Relaxed structures: HfTiS2Se2

In HfTiS2Se2, one S atom in 8 (next to 3 Hf) was replaced by P, As or Te. All runs used one cell of 24 atoms, in which the atoms and the lattice relaxed.

HfTiS2Se2 (P3m1), relaxed in rVV10:
{"group": "P3m1", "cell": {"a": 3.635, "c": 11.928}, "sites": [["Hf", "1a", 0, 0, 0.4945], ["S", "1b", "1/3", "2/3", 0.3734], ["S", "1b", "1/3", "2/3", 0.8833], ["Se", "1c", "2/3", "1/3", 0.1232], ["Se", "1c", "2/3", "1/3", 0.6352], ["Ti", "1a", 0, 0, 0.9904]]}

P substituting for S (next to 3 Hf) in HfTiS2Se2 (P3m1), 1 in 8, relaxed in rVV10:
{"group": "P3m1", "cell": {"a": 7.257, "c": 11.791}, "sites": [["Hf", "1b", "1/3", "2/3", 0.4932], ["Hf", "3d", 0.3289, 0.1644, 0.4918], ["P", "1a", 0, 0, 0.3645], ["S", "1a", 0, 0, 0.8831], ["S", "3d", 0.0005, 0.5003, 0.8834], ["S", "3d", 0.0016, 0.5008, 0.3711], ["Se", "1c", "2/3", "1/3", 0.1256], ["Se", "1c", "2/3", "1/3", 0.6358], ["Se", "3d", 0.166, 0.3319, 0.1263], ["Se", "3d", 0.1671, 0.3341, 0.6373], ["Ti", "1b", "1/3", "2/3", 0.9925], ["Ti", "3d", 0.3331, 0.1666, 0.9919]]}

As substituting for S (next to 3 Hf) in HfTiS2Se2 (P3m1), 1 in 8, relaxed in rVV10:
{"group": "P3m1", "cell": {"a": 7.266, "c": 11.838}, "sites": [["As", "1a", 0, 0, 0.3535], ["Hf", "1b", "1/3", "2/3", 0.4937], ["Hf", "3d", 0.3322, 0.1661, 0.4946], ["S", "1a", 0, 0, 0.8833], ["S", "3d", 0.0007, 0.5004, 0.8836], ["S", "3d", 0.001, 0.5005, 0.3728], ["Se", "1c", "2/3", "1/3", 0.1247], ["Se", "1c", "2/3", "1/3", 0.6373], ["Se", "3d", 0.166, 0.3319, 0.1252], ["Se", "3d", 0.1669, 0.3338, 0.6374], ["Ti", "1b", "1/3", "2/3", 0.9918], ["Ti", "3d", 0.3332, 0.1666, 0.9916]]}

Te substituting for S (next to 3 Hf) in HfTiS2Se2 (P3m1), 1 in 8, relaxed in rVV10:
{"group": "P3m1", "cell": {"a": 7.304, "c": 12.15}, "sites": [["Hf", "1b", "1/3", "2/3", 0.4995], ["Hf", "3d", 0.3384, 0.1692, 0.5033], ["S", "1a", 0, 0, 0.884], ["S", "3d", 0.0004, 0.5002, 0.3833], ["S", "3d", 0.5016, 0.0032, 0.8815], ["Se", "1c", "2/3", "1/3", 0.1191], ["Se", "1c", "2/3", "1/3", 0.6409], ["Se", "3d", 0.1659, 0.3317, 0.6383], ["Se", "3d", 0.1696, 0.3392, 0.1158], ["Te", "1a", 0, 0, 0.3438], ["Ti", "1b", "1/3", "2/3", 0.9768], ["Ti", "3d", 0.3304, 0.1652, 0.9898]]}
